Sm2NiSe4 (Fd-3m)

The starting structure is that of Lu2MnSe4 (Fd-3m), with Lu replaced by Sm, and Mn replaced by Ni.

VASP relaxed the atoms and the lattice in PBE, with PBE PAW potentials (Ni_pv, Se, Sm_3), a 520 eV cutoff, Gaussian smearing of 0.05 eV and 4×4×4 k-points along the computed cell's own vectors. The spins are collinear and spin–orbit coupling is left out, so no moment has an orbital part. An atom's moment is the part within a sphere round it, so the atoms' moments needn't add up to the cell's. In a test, such moments on V to Ni lay typically 0.2 to 0.4 μB from measured ordered moments. In a test, a search of spin orders like the one below ended with antiparallel spins for three in four known antiferromagnets, and with parallel ones for seven in eight ferromagnets.

Computing times, on virtual CPUs of a shared Intel Xeon server
Method | k-points | Work | Runs | Total CPU time
PBE (VASP) | 4×4×4 | 1 cell of 14 atoms, relaxed | 8 | 3.8 h
A total includes any relaxation, mostly from another method's geometry, and further runs for band edges, spin states, other properties or references, whose cells and meshes can differ.

The 4f electrons of Sm are frozen in the core, as in Sm³⁺, so no computed moment includes theirs. By Hund's rules the free ion has 0.71 μB, from spin and orbit together, and a crystal's field can lower that. The PBE formation energy is against the pure elements, each relaxed by the same method. It includes the fitted corrections of Wang et al. (2021) that the Materials Project uses: −0.472 eV for each Se. In a test on known compounds, such values lay typically 0.05 eV per atom from measured enthalpies, and over 0.18 in one case of ten. It doesn't show whether the crystal is stable against other compounds.

The crystal is cubic (Fd-3m). Its 14-atom cell in fractional coordinates:
a, b, c = 8.17, 8.17, 8.17 Å; α, β, γ = 60°, 60°, 60°
Ni 0.25 0.25 0.25
Ni 0 0 0
Se 0.8845 0.3718 0.3718
Se 0.3718 0.8845 0.3718
Se 0.3718 0.3718 0.8845
Se 0.3718 0.3718 0.3718
Se 0.3655 0.8782 0.8782
Se 0.8782 0.3655 0.8782
Se 0.8782 0.8782 0.3655
Se 0.8782 0.8782 0.8782
Sm 0.125 0.625 0.625
Sm 0.625 0.125 0.625
Sm 0.625 0.625 0.125
Sm 0.625 0.625 0.625

Spin moments in μB, without the 4f electrons of Sm, in the same order of atoms:
PBE: 1.16 −1.16 0.07 0.07 0.07 0.07 −0.07 −0.07 −0.07 −0.07 0.00 0.00 0.00 0.00

Net spin moment of the 14-atom cell, without the 4f electrons of Sm: PBE gives 0.00 μB
Formation energy: PBE gives −1.484 eV/atom
Volume: PBE gives 27.54 Å³ per atom

In PBE the state given has antiparallel spins that cancel, and no gap or one of under 0.1 eV. Its spins started with sizes of 3 μB on Ni. The crystal was first relaxed from a start with parallel spins, and two other patterns of signs were then tried at that geometry. The lower lay 39 meV per atom of Ni below the first state, so it was relaxed in its turn and is the one given. The first had parallel spins, with a net moment of 3.70 μB for this cell. An order that wasn't tried may lie lower. The relaxation kept the symmetry of the atoms and their starting spins. Any distortions of under 0.02 Å were then averaged out.